Relaxed structures: Mg2SbN3

A uniaxial stress strained Mg2SbN3 along [001]. Positive strain is tensile. Indices refer to the conventional cell of the ordered crystal (Cmc21). The atoms and the rest of the lattice relaxed, so that the only stress is the imposed one.

Mg2SbN3 (Cmc21), -0.8% uniaxial strain along [001], relaxed in r2SCAN (VASP):
{"group": "Cmc2_1", "cell": {"a": 10.277, "b": 5.905, "c": 5.314}, "sites": [["Mg", "8b", 0.1704, 0.1622, 0.0016], ["N", "4a", 0, 0.3463, 0.1226], ["N", "8b", 0.161, 0.1741, 0.6105], ["Sb", "4a", 0, 0.3239, 0.5067]]}

Mg2SbN3 (Cmc21), -0.8% uniaxial strain along [001], relaxed in PBEsol (VASP):
{"group": "Cmc2_1", "cell": {"a": 10.306, "b": 5.92, "c": 5.315}, "sites": [["Mg", "8b", 0.1703, 0.162, 0.0022], ["N", "4a", 0, 0.3453, 0.1214], ["N", "8b", 0.1613, 0.1741, 0.6104], ["Sb", "4a", 0, 0.3242, 0.507]]}

Mg2SbN3 (Cmc21), -1.6% uniaxial strain along [001], relaxed in r2SCAN (VASP):
{"group": "Cmc2_1", "cell": {"a": 10.301, "b": 5.918, "c": 5.271}, "sites": [["Mg", "8b", 0.1705, 0.1622, 0.0032], ["N", "4a", 0, 0.3466, 0.1209], ["N", "8b", 0.1609, 0.174, 0.6095], ["Sb", "4a", 0, 0.3236, 0.5074]]}

Mg2SbN3 (Cmc21), -1.6% uniaxial strain along [001], relaxed in PBEsol (VASP):
{"group": "Cmc2_1", "cell": {"a": 10.331, "b": 5.934, "c": 5.272}, "sites": [["Mg", "8b", 0.1704, 0.1621, 0.0038], ["N", "4a", 0, 0.3457, 0.1197], ["N", "8b", 0.1612, 0.174, 0.6093], ["Sb", "4a", 0, 0.3239, 0.5078]]}

Mg2SbN3 (Cmc21), -2.4% uniaxial strain along [001], relaxed in r2SCAN (VASP):
{"group": "Cmc2_1", "cell": {"a": 10.326, "b": 5.931, "c": 5.229}, "sites": [["Mg", "8b", 0.1706, 0.1623, 0.0048], ["N", "4a", 0, 0.3469, 0.1192], ["N", "8b", 0.1608, 0.174, 0.6083], ["Sb", "4a", 0, 0.3233, 0.5082]]}

Mg2SbN3 (Cmc21), -2.4% uniaxial strain along [001], relaxed in PBEsol (VASP):
{"group": "Cmc2_1", "cell": {"a": 10.357, "b": 5.948, "c": 5.229}, "sites": [["Mg", "8b", 0.1705, 0.1621, 0.0055], ["N", "4a", 0, 0.346, 0.1179], ["N", "8b", 0.1611, 0.174, 0.6081], ["Sb", "4a", 0, 0.3236, 0.5086]]}

Mg2SbN3 (Cmc21), -2.4% uniaxial strain along [001], other dimensions held, relaxed in r2SCAN (VASP):
{"group": "Cmc2_1", "cell": {"a": 10.254, "b": 5.893, "c": 5.229}, "sites": [["Mg", "8b", 0.1706, 0.1624, 0.0041], ["N", "4a", 0, 0.3462, 0.1192], ["N", "8b", 0.1612, 0.1735, 0.6093], ["Sb", "4a", 0, 0.3231, 0.5075]]}

Mg2SbN3 (Cmc21), -2.4% uniaxial strain along [001], other dimensions held, relaxed in PBEsol (VASP):
{"group": "Cmc2_1", "cell": {"a": 10.282, "b": 5.908, "c": 5.229}, "sites": [["Mg", "8b", 0.1705, 0.1623, 0.0048], ["N", "4a", 0, 0.3452, 0.1178], ["N", "8b", 0.1616, 0.1734, 0.6092], ["Sb", "4a", 0, 0.3234, 0.5078]]}
